Monoclinic Ga6AsSb5 from first principles

The starting structure is that of GaSb (P6_3mc), with 1/6 of the Sb replaced by As in one ordered arrangement.

We optimised the atoms and lattice with plane-wave r2SCAN in our DFT code, keeping the symmetry. We then ran the hybrid HSE06 (our DFT code) on the result. For comparison we relaxed it with PBEsol (our DFT code) and the machine-learned potential PET-OMAD-S.

Computing times, on virtual CPUs of a shared Intel Xeon (Granite Rapids) server
Method | k-points | One run
r2SCAN (our DFT code) | 8×8×4 | 3.3 min on 8 CPUs
r2SCAN (VASP) | 8×8×4 | not given
PBEsol (our DFT code) | 8×8×4 | 4.1 min on 4 CPUs
r2SCAN+SOC (our DFT code) | 8×8×4 | 14 min on 6 CPUs
HSE06 (our DFT code) | 5×5×2 | 3.2 min on 12 CPUs
PET-OMAD-S | n/a | under 1 s on 1 CPU
One run is the wall time to compute the 12-atom cell from scratch, at fixed geometry with those k-points, plus any analysis of its bands, orbitals and charges, which differs between methods.

Monoclinic, Cm (No. 8), with a = 15.909 Å, b = 4.271 Å, c = 10.205 Å, β = 105.9°
Ga 2a (0.2775, 0, 0.0529), 2a (0.8863, 0, 0.7639), 2a (0.6114, 0, 0.7225), 2a (0.2305, 0, 0.4499), 2a (0.9393, 0, 0.3971), 2a (0.5536, 0, 0.1146)
As 2a (0.8198, 0, 0.5138)
Sb 2a (0.1543, 0, 0.1824), 2a (0.7656, 0, 0.8990), 2a (0.4848, 0, 0.8442), 2a (0.0991, 0, 0.5682), 2a (0.4280, 0, 0.2411)

At 0 K, PET-OMAD-S finds no imaginary vibration in a supercell of 24 atoms.

Property | Method and value
Band gap (eV) | r2SCAN gives 0.00, HSE06 gives 0.26, PBEsol gives 0.00
Formation energy (eV/atom) | r2SCAN gives −0.243, PBEsol gives −0.129, PET-OMAD-S gives −0.141
Volume per atom (Å³) | r2SCAN gives 27.78, PBEsol gives 27.48, PET-OMAD-S gives 27.48
Bulk modulus (GPa) | PET-OMAD-S gives 50

It has no band gap in r2SCAN.